Relaxed structures: Ga4NAs3

In Ga4NAs3, a fraction x of the Ga atoms was replaced by In. Every composition used one cell of 8 atoms with 4 of these sites, and the atoms and the lattice relaxed.

Ga4NAs3 (Cm), relaxed in SG4 (VASP):
{"group": "Cm", "cell": {"a": 12.55, "b": 3.8, "c": 6.586, "beta": 100.66}, "sites": [["As", "2a", 0.1865, 0.5, 0.5621], ["As", "2a", 0.4335, 0.5, 0.2908], ["As", "2a", 0.4407, 0, 0.8306], ["Ga", "2a", 0.0312, 0, 0.0066], ["Ga", "2a", 0.2368, 0.5, 0.204], ["Ga", "2a", 0.242, 0, 0.794], ["Ga", "2a", 0.4899, 0, 0.5008], ["N", "2a", 0.1894, 0, 0.0612]]}

Ga4NAs3 (Cm), relaxed in r2SCAN+D4 (our DFT code):
{"group": "Cm", "cell": {"a": 12.525, "b": 3.8, "c": 6.574, "beta": 100.57}, "sites": [["As", "2a", 0.1861, 0.5, 0.5626], ["As", "2a", 0.4335, 0.5, 0.2925], ["As", "2a", 0.4414, 0, 0.8296], ["Ga", "2a", 0.0299, 0, 0.0063], ["Ga", "2a", 0.2374, 0.5, 0.2065], ["Ga", "2a", 0.2428, 0, 0.7924], ["Ga", "2a", 0.4901, 0, 0.5], ["N", "2a", 0.1889, 0, 0.0601]]}

Ga4NAs3 (Cm), relaxed in HSE06 (our DFT code):
{"group": "Cm", "cell": {"a": 12.602, "b": 3.82, "c": 6.611, "beta": 100.56}, "sites": [["As", "2a", 0.1859, 0.5, 0.5629], ["As", "2a", 0.4336, 0.5, 0.2921], ["As", "2a", 0.4414, 0, 0.8298], ["Ga", "2a", 0.0303, 0, 0.0058], ["Ga", "2a", 0.2375, 0.5, 0.2065], ["Ga", "2a", 0.2425, 0, 0.7931], ["Ga", "2a", 0.49, 0, 0.5], ["N", "2a", 0.1887, 0, 0.0598]]}

Ga4NAs3 (Cm), relaxed in HISS (our DFT code):
{"group": "Cm", "cell": {"a": 12.512, "b": 3.789, "c": 6.56, "beta": 100.5}, "sites": [["As", "2a", 0.1859, 0.5, 0.5628], ["As", "2a", 0.4334, 0.5, 0.2925], ["As", "2a", 0.4415, 0, 0.8297], ["Ga", "2a", 0.0301, 0, 0.0062], ["Ga", "2a", 0.2376, 0.5, 0.207], ["Ga", "2a", 0.2429, 0, 0.7927], ["Ga", "2a", 0.4901, 0, 0.4998], ["N", "2a", 0.1885, 0, 0.0593]]}

Ga4NAs3 (Cm), relaxed in vdW-DF-C09 (SIESTA):
{"group": "Cm", "cell": {"a": 12.691, "b": 3.851, "c": 6.667, "beta": 100.56}, "sites": [["As", "2a", 0.1864, 0.5, 0.5623], ["As", "2a", 0.4338, 0.5, 0.2918], ["As", "2a", 0.4409, 0, 0.8302], ["Ga", "2a", 0.0304, 0, 0.0058], ["Ga", "2a", 0.2372, 0.5, 0.2056], ["Ga", "2a", 0.2422, 0, 0.7926], ["Ga", "2a", 0.4899, 0, 0.5006], ["N", "2a", 0.1892, 0, 0.061]]}

InGa3NAs3 (Cm), relaxed in PBEsol (our DFT code):
{"group": "Cm", "cell": {"a": 13.018, "b": 3.847, "c": 6.713, "beta": 100.4}, "sites": [["As", "2a", 0.0691, 0.5, 0.1871], ["As", "2a", 0.0692, 0, 0.6935], ["As", "2a", 0.317, 0, 0.4395], ["Ga", "2a", 0.0079, 0.5, 0.4972], ["Ga", "2a", 0.2586, 0, 0.794], ["Ga", "2a", 0.2598, 0.5, 0.2113], ["In", "2a", 0.4688, 0.5, 0.9895], ["N", "2a", 0.2995, 0.5, 0.9378]]}

InGa3NAs3 (Cm), relaxed in HSE06 (our DFT code):
{"group": "Cm", "cell": {"a": 13.043, "b": 3.878, "c": 6.716, "beta": 100.53}, "sites": [["As", "2a", 0.068, 0.5, 0.1865], ["As", "2a", 0.0687, 0, 0.6942], ["As", "2a", 0.3178, 0, 0.4384], ["Ga", "2a", 0.009, 0.5, 0.4987], ["Ga", "2a", 0.2577, 0, 0.7906], ["Ga", "2a", 0.259, 0.5, 0.2108], ["In", "2a", 0.4695, 0.5, 0.9924], ["N", "2a", 0.3003, 0.5, 0.9384]]}

InGa3NAs3 (Cm), relaxed in HISS (our DFT code):
{"group": "Cm", "cell": {"a": 12.947, "b": 3.85, "c": 6.663, "beta": 100.49}, "sites": [["As", "2a", 0.0677, 0.5, 0.1865], ["As", "2a", 0.0689, 0, 0.6939], ["As", "2a", 0.318, 0, 0.4384], ["Ga", "2a", 0.009, 0.5, 0.4992], ["Ga", "2a", 0.2575, 0, 0.7897], ["Ga", "2a", 0.2585, 0.5, 0.2111], ["In", "2a", 0.4698, 0.5, 0.9923], ["N", "2a", 0.3005, 0.5, 0.9388]]}

In2Ga2NAs3 (Cm), relaxed in PBEsol (our DFT code):
{"group": "Cm", "cell": {"a": 12.88, "b": 3.96, "c": 6.913, "beta": 99.73}, "sites": [["As", "2a", 0.1975, 0.5, 0.5817], ["As", "2a", 0.4376, 0, 0.8456], ["As", "2a", 0.4387, 0.5, 0.28], ["Ga", "2a", 0.0272, 0, 0.9967], ["Ga", "2a", 0.2418, 0, 0.7958], ["In", "2a", 0.2338, 0.5, 0.2001], ["In", "2a", 0.4922, 0, 0.5083], ["N", "2a", 0.1811, 0, 0.0418]]}

In2Ga2NAs3 (Cm), relaxed in SG4 (VASP):
{"group": "Cm", "cell": {"a": 12.856, "b": 3.956, "c": 6.906, "beta": 99.74}, "sites": [["As", "2a", 0.1981, 0.5, 0.5817], ["As", "2a", 0.4374, 0, 0.8464], ["As", "2a", 0.4388, 0.5, 0.2793], ["Ga", "2a", 0.0277, 0, 0.9963], ["Ga", "2a", 0.2414, 0, 0.7962], ["In", "2a", 0.2335, 0.5, 0.1993], ["In", "2a", 0.4921, 0, 0.5088], ["N", "2a", 0.1812, 0, 0.0419]]}

In2Ga2NAs3 (Cm), relaxed in r2SCAN+D4 (our DFT code):
{"group": "Cm", "cell": {"a": 12.851, "b": 3.961, "c": 6.908, "beta": 99.68}, "sites": [["As", "2a", 0.1976, 0.5, 0.5826], ["As", "2a", 0.4382, 0, 0.8449], ["As", "2a", 0.4386, 0.5, 0.2808], ["Ga", "2a", 0.0265, 0, 0.997], ["Ga", "2a", 0.2423, 0, 0.7955], ["In", "2a", 0.2337, 0.5, 0.2006], ["In", "2a", 0.4923, 0, 0.5075], ["N", "2a", 0.1807, 0, 0.0412]]}

In2Ga2NAs3 (Cm), relaxed in HSE06 (our DFT code):
{"group": "Cm", "cell": {"a": 12.917, "b": 3.977, "c": 6.925, "beta": 99.73}, "sites": [["As", "2a", 0.1968, 0.5, 0.5819], ["As", "2a", 0.4383, 0, 0.8445], ["As", "2a", 0.4385, 0.5, 0.2808], ["Ga", "2a", 0.0272, 0, 0.9968], ["Ga", "2a", 0.242, 0, 0.796], ["In", "2a", 0.2343, 0.5, 0.2009], ["In", "2a", 0.492, 0, 0.5071], ["N", "2a", 0.181, 0, 0.0419]]}

In2Ga2NAs3 (Cm), relaxed in HISS (our DFT code):
{"group": "Cm", "cell": {"a": 12.83, "b": 3.946, "c": 6.871, "beta": 99.7}, "sites": [["As", "2a", 0.1966, 0.5, 0.582], ["As", "2a", 0.4382, 0.5, 0.2809], ["As", "2a", 0.4385, 0, 0.8442], ["Ga", "2a", 0.027, 0, 0.9972], ["Ga", "2a", 0.2425, 0, 0.7959], ["In", "2a", 0.2343, 0.5, 0.2013], ["In", "2a", 0.4921, 0, 0.5067], ["N", "2a", 0.1809, 0, 0.0418]]}

In2Ga2NAs3 (Cm), relaxed in vdW-DF-C09 (SIESTA):
{"group": "Cm", "cell": {"a": 13.002, "b": 4.004, "c": 6.986, "beta": 99.68}, "sites": [["As", "2a", 0.1973, 0.5, 0.5808], ["As", "2a", 0.4376, 0, 0.8452], ["As", "2a", 0.4391, 0.5, 0.2811], ["Ga", "2a", 0.027, 0, 0.9965], ["Ga", "2a", 0.2416, 0, 0.7947], ["In", "2a", 0.2341, 0.5, 0.2008], ["In", "2a", 0.4921, 0, 0.5085], ["N", "2a", 0.1813, 0, 0.0423]]}

In3GaNAs3 (Cm), unstable to distortion according to a learned potential, relaxed in PBEsol (our DFT code):
{"group": "Cm", "cell": {"a": 13.487, "b": 3.982, "c": 7.013, "beta": 100.89}, "sites": [["As", "2a", 0.0584, 0.5, 0.1705], ["As", "2a", 0.0788, 0, 0.7167], ["As", "2a", 0.3128, 0, 0.4563], ["Ga", "2a", 0.263, 0, 0.7928], ["In", "2a", 0.0097, 0.5, 0.503], ["In", "2a", 0.2564, 0.5, 0.2083], ["In", "2a", 0.4671, 0.5, 0.9814], ["N", "2a", 0.3037, 0.5, 0.921]]}

In3GaNAs3 (Cm), unstable to distortion according to a learned potential, relaxed in HSE06 (our DFT code):
{"group": "Cm", "cell": {"a": 13.507, "b": 4.023, "c": 7.01, "beta": 101.1}, "sites": [["As", "2a", 0.0573, 0.5, 0.1707], ["As", "2a", 0.0781, 0, 0.7162], ["As", "2a", 0.3138, 0, 0.4543], ["Ga", "2a", 0.2617, 0, 0.7883], ["In", "2a", 0.011, 0.5, 0.5051], ["In", "2a", 0.2555, 0.5, 0.2085], ["In", "2a", 0.4679, 0.5, 0.9841], ["N", "2a", 0.3046, 0.5, 0.9228]]}

In3GaNAs3 (Cm), unstable to distortion according to a learned potential, relaxed in HISS (our DFT code):
{"group": "Cm", "cell": {"a": 13.41, "b": 3.995, "c": 6.955, "beta": 101.05}, "sites": [["As", "2a", 0.057, 0.5, 0.1707], ["As", "2a", 0.0783, 0, 0.7156], ["As", "2a", 0.3139, 0, 0.4542], ["Ga", "2a", 0.2615, 0, 0.7874], ["In", "2a", 0.0111, 0.5, 0.5055], ["In", "2a", 0.255, 0.5, 0.2089], ["In", "2a", 0.4682, 0.5, 0.984], ["N", "2a", 0.305, 0.5, 0.9237]]}

In4NAs3 (Cm), relaxed in r2SCAN (our DFT code):
{"group": "Cm", "cell": {"a": 13.669, "b": 4.116, "c": 7.149, "beta": 100.61}, "sites": [["As", "2a", 0.1865, 0.5, 0.5606], ["As", "2a", 0.4323, 0.5, 0.2923], ["As", "2a", 0.4407, 0, 0.8291], ["In", "2a", 0.0283, 0, 0.0072], ["In", "2a", 0.2372, 0.5, 0.2085], ["In", "2a", 0.2435, 0, 0.7888], ["In", "2a", 0.4913, 0, 0.5006], ["N", "2a", 0.1903, 0, 0.063]]}

In4NAs3 (Cm), relaxed in PBEsol (our DFT code):
{"group": "Cm", "cell": {"a": 13.631, "b": 4.093, "c": 7.129, "beta": 100.58}, "sites": [["As", "2a", 0.1866, 0.5, 0.56], ["As", "2a", 0.4324, 0.5, 0.2914], ["As", "2a", 0.44, 0, 0.8295], ["In", "2a", 0.0289, 0, 0.0074], ["In", "2a", 0.2371, 0.5, 0.2075], ["In", "2a", 0.243, 0, 0.7891], ["In", "2a", 0.4914, 0, 0.5015], ["N", "2a", 0.1907, 0, 0.0637]]}

In4NAs3 (Cm), relaxed in SG4 (VASP):
{"group": "Cm", "cell": {"a": 13.625, "b": 4.088, "c": 7.119, "beta": 100.68}, "sites": [["As", "2a", 0.1868, 0.5, 0.5597], ["As", "2a", 0.4322, 0.5, 0.2905], ["As", "2a", 0.4398, 0, 0.8297], ["In", "2a", 0.0293, 0, 0.0074], ["In", "2a", 0.2369, 0.5, 0.207], ["In", "2a", 0.2427, 0, 0.7896], ["In", "2a", 0.4913, 0, 0.5016], ["N", "2a", 0.191, 0, 0.0645]]}

In4NAs3 (Cm), relaxed in r2SCAN+D4 (our DFT code):
{"group": "Cm", "cell": {"a": 13.627, "b": 4.101, "c": 7.125, "beta": 100.64}, "sites": [["As", "2a", 0.1865, 0.5, 0.5604], ["As", "2a", 0.4321, 0.5, 0.2919], ["As", "2a", 0.4406, 0, 0.8291], ["In", "2a", 0.0284, 0, 0.0073], ["In", "2a", 0.2371, 0.5, 0.2084], ["In", "2a", 0.2435, 0, 0.7888], ["In", "2a", 0.4912, 0, 0.5006], ["N", "2a", 0.1905, 0, 0.0634]]}

In4NAs3 (Cm), relaxed in HSE06 (our DFT code):
{"group": "Cm", "cell": {"a": 13.662, "b": 4.111, "c": 7.14, "beta": 100.59}, "sites": [["As", "2a", 0.1863, 0.5, 0.5608], ["As", "2a", 0.4324, 0.5, 0.292], ["As", "2a", 0.4406, 0, 0.8292], ["In", "2a", 0.0285, 0, 0.0069], ["In", "2a", 0.2374, 0.5, 0.2087], ["In", "2a", 0.2434, 0, 0.7891], ["In", "2a", 0.4912, 0, 0.5006], ["N", "2a", 0.1901, 0, 0.0627]]}

In4NAs3 (Cm), relaxed in HISS (our DFT code):
{"group": "Cm", "cell": {"a": 13.567, "b": 4.08, "c": 7.084, "beta": 100.58}, "sites": [["As", "2a", 0.1863, 0.5, 0.5609], ["As", "2a", 0.4321, 0.5, 0.2921], ["As", "2a", 0.4409, 0, 0.8292], ["In", "2a", 0.0284, 0, 0.0072], ["In", "2a", 0.2374, 0.5, 0.209], ["In", "2a", 0.2438, 0, 0.7889], ["In", "2a", 0.4912, 0, 0.5003], ["N", "2a", 0.1899, 0, 0.0623]]}

In4NAs3 (Cm), relaxed in vdW-DF-C09 (SIESTA):
{"group": "Cm", "cell": {"a": 13.745, "b": 4.136, "c": 7.194, "beta": 100.59}, "sites": [["As", "2a", 0.1868, 0.5, 0.56], ["As", "2a", 0.4326, 0.5, 0.2918], ["As", "2a", 0.4398, 0, 0.8293], ["In", "2a", 0.0285, 0, 0.0067], ["In", "2a", 0.2373, 0.5, 0.2084], ["In", "2a", 0.2428, 0, 0.7883], ["In", "2a", 0.4913, 0, 0.5012], ["N", "2a", 0.1908, 0, 0.0642]]}
